Relaxed structures: GeSiN2O

In GeSiN2O, every Ge atom was replaced by Ti, Zr or Sn. Each began in the structure of GeSiN2O, and the atoms and the lattice relaxed within its symmetry.

GeSiN2O (Cc), relaxed in PBE (VASP):
{"group": "Cc", "cell": {"a": 9.211, "b": 5.688, "c": 5.03, "beta": 90.71}, "sites": [["Ge", "4a", 0.3219, 0.3427, 0.7758], ["N", "4a", 0.2127, 0.1138, 0.6069], ["N", "4a", 0.285, 0.3639, 0.1326], ["O", "4a", 0.0061, 0.2266, 0.2073], ["Si", "4a", 0.1743, 0.149, 0.2702]]}

ZrSiN2O (Cc), relaxed in PBEsol (CP2K):
{"group": "Cc", "cell": {"a": 10.179, "b": 5.683, "c": 5.356, "beta": 91.3}, "sites": [["N", "4a", 0.2354, 0.0987, 0.1542], ["N", "4a", 0.2736, 0.457, 0.5298], ["O", "4a", 0.4857, 0.2822, 0.2583], ["Si", "4a", 0.3276, 0.3343, 0.2537], ["Zr", "4a", 0.1777, 0.2144, 0.7966]]}

SnSiN2O (Cc), relaxed in PBE (VASP):
{"group": "Cc", "cell": {"a": 9.699, "b": 5.998, "c": 5.259, "beta": 92.03}, "sites": [["N", "4a", 0.2071, 0.0918, 0.5858], ["N", "4a", 0.2862, 0.35, 0.16], ["O", "4a", 0.0145, 0.2337, 0.2017], ["Si", "4a", 0.1721, 0.1472, 0.2638], ["Sn", "4a", 0.3201, 0.3284, 0.7815]]}

SnSiN2O (Cc), relaxed in PBEsol (CP2K):
{"group": "Cc", "cell": {"a": 9.676, "b": 5.958, "c": 5.236, "beta": 92.44}, "sites": [["N", "4a", 0.2027, 0.0918, 0.5872], ["N", "4a", 0.2902, 0.3477, 0.1661], ["O", "4a", 0.0149, 0.2458, 0.1914], ["Si", "4a", 0.1699, 0.1502, 0.2638], ["Sn", "4a", 0.3223, 0.3248, 0.7842]]}

TiSiN2O (Cc), held on the lattice of GeSiN2O, relaxed in PBE (VASP):
{"group": "Cc", "cell": {"a": 9.211, "b": 5.689, "c": 5.03, "beta": 90.71}, "sites": [["N", "4a", 0.2013, 0.1075, 0.6], ["N", "4a", 0.2916, 0.3618, 0.1468], ["O", "4a", 0.0095, 0.2515, 0.2028], ["Si", "4a", 0.1728, 0.153, 0.2664], ["Ti", "4a", 0.3247, 0.3309, 0.7766]]}

TiSiN2O (Cc), held on the lattice of GeSiN2O, relaxed in PBEsol (CP2K):
{"group": "Cc", "cell": {"a": 9.183, "b": 5.659, "c": 5.007, "beta": 90.82}, "sites": [["N", "4a", 0.1993, 0.1095, 0.6027], ["N", "4a", 0.2938, 0.3612, 0.1479], ["O", "4a", 0.0092, 0.2563, 0.1985], ["Si", "4a", 0.1719, 0.1547, 0.2667], ["Ti", "4a", 0.3258, 0.3302, 0.7769]]}
